Relaxed structures: LiHAlPO5

One point defect at a time was put into LiHAlPO5: Al vacancy (site 1 of 2); Li-on-Al antisite (site 1 of 2); Al vacancy (site 2 of 2). The perfect cell has 36 atoms. Its lattice was held, and the atoms relaxed.

LiHAlPO5 (P-1), relaxed in r2SCAN:
{"group": "P-1", "cell": {"a": 5.032, "b": 5.191, "c": 7.037, "alpha": 106.55, "beta": 109.34, "gamma": 97.93}, "sites": [["Al", "1a", 0, 0, 0], ["Al", "1b", 0, 0, 0.5], ["H", "2i", 0.3406, 0.0703, 0.347], ["Li", "2i", 0.2508, 0.6088, 0.1837], ["O", "2i", 0.1212, 0.6731, 0.8905], ["O", "2i", 0.139, 0.9593, 0.2746], ["O", "2i", 0.2611, 0.7903, 0.6047], ["O", "2i", 0.3033, 0.332, 0.6611], ["O", "2i", 0.3562, 0.2393, 0.0724], ["P", "2i", 0.3255, 0.6411, 0.7674]]}

LiHAlPO5 (P-1), relaxed in PBEsol:
{"group": "P-1", "cell": {"a": 5.028, "b": 5.213, "c": 7.033, "alpha": 106.39, "beta": 109.06, "gamma": 98.31}, "sites": [["Al", "1a", 0, 0, 0], ["Al", "1b", 0, 0, 0.5], ["H", "2i", 0.3474, 0.0716, 0.3463], ["Li", "2i", 0.2527, 0.6103, 0.184], ["O", "2i", 0.1172, 0.6724, 0.8894], ["O", "2i", 0.1412, 0.9601, 0.2749], ["O", "2i", 0.2683, 0.7968, 0.6069], ["O", "2i", 0.3016, 0.3339, 0.6589], ["O", "2i", 0.356, 0.2401, 0.0692], ["P", "2i", 0.3255, 0.6427, 0.7677]]}

LiHAlPO5 (P-1), relaxed in r2SCAN+rVV10:
{"group": "P-1", "cell": {"a": 5.015, "b": 5.178, "c": 7.008, "alpha": 106.55, "beta": 109.36, "gamma": 97.93}, "sites": [["Al", "1a", 0, 0, 0], ["Al", "1b", 0, 0, 0.5], ["H", "2i", 0.343, 0.0717, 0.3483], ["Li", "2i", 0.2509, 0.6096, 0.1843], ["O", "2i", 0.1187, 0.6709, 0.8897], ["O", "2i", 0.1403, 0.9603, 0.275], ["O", "2i", 0.2606, 0.7879, 0.6031], ["O", "2i", 0.3057, 0.3305, 0.6618], ["O", "2i", 0.3564, 0.2378, 0.0699], ["P", "2i", 0.3253, 0.6401, 0.7676]]}

A neutral Al vacancy (site 1 of 2) in LiHAlPO5 (P-1), 36-atom cell, spin-polarized, relaxed in r2SCAN:
{"group": "P-1", "cell": {"a": 6.713, "b": 7.169, "c": 7.461, "alpha": 116.41, "beta": 91.39, "gamma": 90.49}, "sites": [["Al", "1h", 0.5, 0.5, 0.5], ["Al", "2i", 0.2516, 0.7504, 0.2663], ["H", "2i", 0.0347, 0.9297, 0.119], ["H", "2i", 0.4676, 0.1838, 0.5236], ["Li", "2i", 0.1251, 0.609, 0.776], ["Li", "2i", 0.3197, 0.9149, 0.7364], ["O", "2i", 0.0049, 0.6828, 0.3329], ["O", "2i", 0.0479, 0.8381, 0.7074], ["O", "2i", 0.1046, 0.7931, 0.0661], ["O", "2i", 0.2328, 0.0411, 0.445], ["O", "2i", 0.2372, 0.4047, 0.4749], ["O", "2i", 0.27, 0.1013, 0.0217], ["O", "2i", 0.2808, 0.4699, 0.0779], ["O", "2i", 0.413, 0.7308, 0.4624], ["O", "2i", 0.4411, 0.6615, 0.7775], ["O", "2i", 0.4828, 0.8019, 0.1523], ["P", "2i", 0.1036, 0.2255, 0.4644], ["P", "2i", 0.4067, 0.2816, 0.0472]]}

A neutral Al vacancy (site 1 of 2) in LiHAlPO5 (P-1), 36-atom cell, spin-polarized, relaxed in PBEsol:
{"group": "P-1", "cell": {"a": 6.699, "b": 7.187, "c": 7.48, "alpha": 116.27, "beta": 91.71, "gamma": 90.47}, "sites": [["Al", "1h", 0.5, 0.5, 0.5], ["Al", "2i", 0.2518, 0.7526, 0.2645], ["H", "2i", 0.0356, 0.9278, 0.1196], ["H", "2i", 0.4618, 0.1827, 0.5241], ["Li", "2i", 0.1203, 0.6156, 0.7891], ["Li", "2i", 0.3217, 0.9158, 0.7359], ["O", "2i", 0.0062, 0.6797, 0.3336], ["O", "2i", 0.0502, 0.8379, 0.7077], ["O", "2i", 0.1071, 0.7924, 0.0702], ["O", "2i", 0.235, 0.0449, 0.4495], ["O", "2i", 0.2365, 0.4064, 0.4726], ["O", "2i", 0.264, 0.1051, 0.024], ["O", "2i", 0.2838, 0.4733, 0.0769], ["O", "2i", 0.4151, 0.7316, 0.4613], ["O", "2i", 0.4398, 0.6637, 0.7773], ["O", "2i", 0.4874, 0.8061, 0.1543], ["P", "2i", 0.1033, 0.2273, 0.4642], ["P", "2i", 0.4059, 0.2828, 0.0476]]}

A neutral Al vacancy (site 1 of 2) in LiHAlPO5 (P-1), 36-atom cell, spin-polarized, relaxed in r2SCAN+rVV10:
{"group": "P-1", "cell": {"a": 6.693, "b": 7.139, "c": 7.433, "alpha": 116.34, "beta": 91.43, "gamma": 90.5}, "sites": [["Al", "1h", 0.5, 0.5, 0.5], ["Al", "2i", 0.252, 0.7506, 0.2658], ["H", "2i", 0.0321, 0.9304, 0.1195], ["H", "2i", 0.4661, 0.183, 0.5246], ["Li", "2i", 0.1266, 0.6089, 0.7765], ["Li", "2i", 0.322, 0.9157, 0.7365], ["O", "2i", 0.0046, 0.6816, 0.3316], ["O", "2i", 0.0501, 0.8386, 0.7073], ["O", "2i", 0.1034, 0.7936, 0.0656], ["O", "2i", 0.2326, 0.0412, 0.4457], ["O", "2i", 0.2362, 0.4055, 0.4732], ["O", "2i", 0.2691, 0.1009, 0.0242], ["O", "2i", 0.2805, 0.47, 0.0761], ["O", "2i", 0.414, 0.7312, 0.4623], ["O", "2i", 0.4397, 0.6609, 0.7782], ["O", "2i", 0.4843, 0.8048, 0.1542], ["P", "2i", 0.1027, 0.2259, 0.4644], ["P", "2i", 0.4062, 0.281, 0.0467]]}

A neutral Li-on-Al antisite (site 1 of 2) in LiHAlPO5 (P-1), 36-atom cell, spin-polarized, relaxed in r2SCAN:
{"group": "P-1", "cell": {"a": 6.713, "b": 7.169, "c": 7.461, "alpha": 116.41, "beta": 91.39, "gamma": 90.49}, "sites": [["Al", "1h", 0.5, 0.5, 0.5], ["Al", "2i", 0.2403, 0.7477, 0.2543], ["H", "2i", 0.0416, 0.3137, 0.9562], ["H", "2i", 0.472, 0.1903, 0.5379], ["Li", "1a", 0, 0, 0], ["Li", "2i", 0.1448, 0.6025, 0.7698], ["Li", "2i", 0.3214, 0.9167, 0.7286], ["O", "2i", 0.0029, 0.6771, 0.3411], ["O", "2i", 0.0543, 0.8271, 0.7113], ["O", "2i", 0.0867, 0.7515, 0.0482], ["O", "2i", 0.2215, 0.0357, 0.4354], ["O", "2i", 0.2433, 0.3974, 0.4651], ["O", "2i", 0.2793, 0.0964, 0.0256], ["O", "2i", 0.2821, 0.4582, 0.0745], ["O", "2i", 0.4089, 0.7275, 0.4543], ["O", "2i", 0.4355, 0.6629, 0.7762], ["O", "2i", 0.4781, 0.8059, 0.1538], ["P", "2i", 0.1003, 0.2247, 0.4547], ["P", "2i", 0.4156, 0.2753, 0.0459]]}

A neutral Li-on-Al antisite (site 1 of 2) in LiHAlPO5 (P-1), 36-atom cell, spin-polarized, relaxed in PBEsol:
{"group": "P-1", "cell": {"a": 6.699, "b": 7.187, "c": 7.48, "alpha": 116.27, "beta": 91.71, "gamma": 90.47}, "sites": [["Al", "1h", 0.5, 0.5, 0.5], ["Al", "2i", 0.242, 0.7469, 0.2534], ["H", "2i", 0.0449, 0.3168, 0.9595], ["H", "2i", 0.467, 0.1877, 0.5345], ["Li", "1a", 0, 0, 0], ["Li", "2i", 0.1443, 0.6018, 0.7707], ["Li", "2i", 0.3261, 0.9161, 0.7313], ["O", "2i", 0.0019, 0.6806, 0.3417], ["O", "2i", 0.0569, 0.829, 0.7127], ["O", "2i", 0.0857, 0.7516, 0.0483], ["O", "2i", 0.227, 0.037, 0.4339], ["O", "2i", 0.2403, 0.4, 0.4642], ["O", "2i", 0.2766, 0.4578, 0.0759], ["O", "2i", 0.281, 0.0935, 0.0265], ["O", "2i", 0.4109, 0.7288, 0.4554], ["O", "2i", 0.4349, 0.6605, 0.7749], ["O", "2i", 0.481, 0.8024, 0.1534], ["P", "2i", 0.1001, 0.2237, 0.4534], ["P", "2i", 0.4131, 0.2754, 0.0468]]}

A neutral Li-on-Al antisite (site 1 of 2) in LiHAlPO5 (P-1), 36-atom cell, spin-polarized, relaxed in r2SCAN+rVV10:
{"group": "P-1", "cell": {"a": 6.693, "b": 7.139, "c": 7.433, "alpha": 116.34, "beta": 91.43, "gamma": 90.5}, "sites": [["Al", "1h", 0.5, 0.5, 0.5], ["Al", "2i", 0.2407, 0.7484, 0.2543], ["H", "2i", 0.043, 0.3143, 0.9561], ["H", "2i", 0.4699, 0.1894, 0.5383], ["Li", "1a", 0, 0, 0], ["Li", "2i", 0.1446, 0.6032, 0.7699], ["Li", "2i", 0.3229, 0.9185, 0.7276], ["O", "2i", 0.0036, 0.6746, 0.3396], ["O", "2i", 0.0561, 0.8284, 0.7111], ["O", "2i", 0.0853, 0.7521, 0.0479], ["O", "2i", 0.2212, 0.0364, 0.4379], ["O", "2i", 0.2422, 0.3983, 0.4637], ["O", "2i", 0.2771, 0.0973, 0.028], ["O", "2i", 0.2839, 0.459, 0.0717], ["O", "2i", 0.4106, 0.7277, 0.4536], ["O", "2i", 0.4346, 0.6634, 0.7765], ["O", "2i", 0.4781, 0.8112, 0.1554], ["P", "2i", 0.0994, 0.2254, 0.4554], ["P", "2i", 0.4156, 0.2747, 0.0454]]}

A neutral Al vacancy (site 2 of 2) in LiHAlPO5 (P-1), 36-atom cell, spin-polarized, relaxed in r2SCAN:
{"group": "P-1", "cell": {"a": 6.713, "b": 7.169, "c": 7.461, "alpha": 116.41, "beta": 91.39, "gamma": 90.49}, "sites": [["Al", "1c", 0, 0.5, 0], ["Al", "2i", 0.2518, 0.253, 0.2455], ["H", "2i", 0.2891, 0.5602, 0.2146], ["H", "2i", 0.3028, 0.0129, 0.4361], ["Li", "2i", 0.0768, 0.6758, 0.4644], ["Li", "2i", 0.45, 0.8038, 0.0906], ["O", "2i", 0.0017, 0.1397, 0.2238], ["O", "2i", 0.0317, 0.2257, 0.8104], ["O", "2i", 0.1677, 0.4761, 0.1998], ["O", "2i", 0.2035, 0.422, 0.5329], ["O", "2i", 0.2266, 0.5939, 0.912], ["O", "2i", 0.2459, 0.9358, 0.5842], ["O", "2i", 0.2949, 0.0881, 0.9642], ["O", "2i", 0.3295, 0.0324, 0.3086], ["O", "2i", 0.4687, 0.3246, 0.7322], ["O", "2i", 0.4858, 0.6673, 0.7223], ["P", "2i", 0.1457, 0.0324, 0.7862], ["P", "2i", 0.3465, 0.4954, 0.7175]]}

A neutral Al vacancy (site 2 of 2) in LiHAlPO5 (P-1), 36-atom cell, spin-polarized, relaxed in PBEsol:
{"group": "P-1", "cell": {"a": 6.699, "b": 7.187, "c": 7.48, "alpha": 116.27, "beta": 91.71, "gamma": 90.47}, "sites": [["Al", "1c", 0, 0.5, 0], ["Al", "2i", 0.2539, 0.252, 0.2492], ["H", "2i", 0.2973, 0.5575, 0.2132], ["H", "2i", 0.3126, 0.0214, 0.4321], ["Li", "2i", 0.0779, 0.6794, 0.4587], ["Li", "2i", 0.4438, 0.8082, 0.0922], ["O", "2i", 0.0009, 0.8622, 0.7779], ["O", "2i", 0.0353, 0.2278, 0.8079], ["O", "2i", 0.1707, 0.4758, 0.2003], ["O", "2i", 0.199, 0.4179, 0.5331], ["O", "2i", 0.223, 0.5975, 0.9123], ["O", "2i", 0.2516, 0.9375, 0.5885], ["O", "2i", 0.2973, 0.0905, 0.9684], ["O", "2i", 0.3345, 0.0363, 0.3047], ["O", "2i", 0.4714, 0.3268, 0.7352], ["O", "2i", 0.4831, 0.664, 0.7184], ["P", "2i", 0.1488, 0.0359, 0.7893], ["P", "2i", 0.343, 0.494, 0.7188]]}

A neutral Al vacancy (site 2 of 2) in LiHAlPO5 (P-1), 36-atom cell, spin-polarized, relaxed in r2SCAN+rVV10:
{"group": "P-1", "cell": {"a": 6.693, "b": 7.139, "c": 7.433, "alpha": 116.34, "beta": 91.43, "gamma": 90.5}, "sites": [["Al", "1c", 0, 0.5, 0], ["Al", "2i", 0.2517, 0.2526, 0.2459], ["H", "2i", 0.2905, 0.561, 0.2142], ["H", "2i", 0.302, 0.0103, 0.4382], ["Li", "2i", 0.0783, 0.6741, 0.4648], ["Li", "2i", 0.4484, 0.8046, 0.0897], ["O", "2i", 0.0001, 0.859, 0.7775], ["O", "2i", 0.0327, 0.2249, 0.8091], ["O", "2i", 0.1687, 0.4764, 0.1994], ["O", "2i", 0.2015, 0.4219, 0.5327], ["O", "2i", 0.2263, 0.5961, 0.9126], ["O", "2i", 0.2478, 0.9335, 0.5835], ["O", "2i", 0.2971, 0.0875, 0.9647], ["O", "2i", 0.3286, 0.0313, 0.3097], ["O", "2i", 0.468, 0.3243, 0.7327], ["O", "2i", 0.4853, 0.6673, 0.7197], ["P", "2i", 0.1472, 0.0314, 0.7862], ["P", "2i", 0.3459, 0.4956, 0.7172]]}
